Relaxed structures: La3Zn8In3

One point defect at a time was put into La3Zn8In3: La-on-In antisite (8-fold site); O interstitial. The perfect cell has 28 atoms. Its lattice was held, and the atoms relaxed.

A neutral La-on-In antisite (8-fold site) in La3Zn8In3 (C2/m), 28-atom cell, relaxed in r2SCAN:
28
Lattice="-2.2527 -4.8535 6.8145 -2.2527 4.8535 6.8145 -9.0123 0 -0.0004" pbc="T T T"
Zn -2.26 1.23 2.247
Zn -6.744 1.303 2.218
Zn -6.753 -1.175 2.33
Zn -2.265 -1.243 2.258
La -9 -0.004 4.114
La -4.523 0.026 4.163
Zn -2.274 -2.33 4.613
Zn -6.752 2.339 4.638
Zn -2.254 2.33 4.614
Zn -6.742 -2.294 4.668
La -6.737 -4.768 6.809
La -2.275 -4.768 6.82
In -4.506 -2.202 6.814
In -9.012 -2.067 6.814
In -6.642 -0.192 6.847
In -2.369 -0.192 6.782
La -9.012 1.923 6.814
In -4.506 2.195 6.814
Zn -11.282 -2.294 8.961
Zn -6.737 -2.33 9.016
Zn -11.271 2.339 8.99
Zn -6.758 2.33 9.015
La -9.024 -0.004 9.515
La -4.489 0.026 9.466
Zn -11.271 -1.175 11.298
Zn -6.747 -1.243 11.371
Zn -6.751 1.23 11.381
Zn -11.28 1.303 11.411

A neutral La-on-In antisite (8-fold site) in La3Zn8In3 (C2/m), 28-atom cell, relaxed in PBEsol:
28
Lattice="-2.2368 -4.774 6.752 -2.2368 4.774 6.752 -8.9454 0 0.0006" pbc="T T T"
Zn -2.245 1.221 2.245
Zn -6.694 1.277 2.205
Zn -6.709 -1.174 2.329
Zn -2.242 -1.223 2.253
La -8.937 0.015 4.086
La -4.491 0.014 4.114
Zn -2.249 -2.281 4.604
Zn -6.701 2.288 4.611
Zn -2.248 2.276 4.61
Zn -6.702 -2.249 4.663
La -6.695 -4.71 6.744
In -2.359 -0.158 6.72
La -2.252 -4.71 6.76
In -4.473 -2.175 6.752
In -8.946 -2.024 6.752
In -6.587 -0.158 6.784
La -8.946 1.9 6.752
In -4.473 2.158 6.752
Zn -11.189 -2.249 8.842
Zn -6.697 -2.281 8.9
Zn -11.191 2.288 8.894
Zn -6.699 2.276 8.895
La -8.955 0.015 9.419
La -4.456 0.014 9.391
Zn -11.183 -1.174 11.176
Zn -6.705 -1.223 11.251
Zn -6.701 1.221 11.26
Zn -11.197 1.277 11.3

A neutral O interstitial in La3Zn8In3 (C2/m), 28-atom cell, relaxed in r2SCAN:
29
Lattice="-2.2527 -4.8535 6.8145 -2.2527 4.8535 6.8145 -9.0123 0 -0.0004" pbc="T T T"
Zn -2.255 -1.267 2.27
Zn -6.765 1.242 2.312
Zn -2.249 1.256 2.262
Zn -6.759 -1.41 2.392
La -9.016 -0.024 4.121
La -4.5 -0.017 4.131
Zn -2.252 -2.28 4.715
Zn -2.267 2.3 4.709
Zn -6.753 -2.304 4.835
Zn -6.741 2.295 4.783
In -4.533 -2.156 6.825
In -8.988 -2.004 6.798
In -2.329 -0.009 6.805
In -6.682 0.056 6.817
In -9.046 1.991 6.816
In -4.471 2.167 6.807
La -6.857 4.821 6.842
O -9.011 -4.315 6.982
Zn -11.28 2.293 8.788
Zn -11.273 -2.298 8.852
Zn -6.756 -2.297 8.93
Zn -6.745 2.283 8.907
La -9.013 -0.053 9.502
La -4.505 0.003 9.505
Zn -11.254 1.317 11.234
Zn -11.271 -1.344 11.281
Zn -6.754 -1.256 11.356
Zn -6.763 1.269 11.37
La -13.426 0.01 13.599
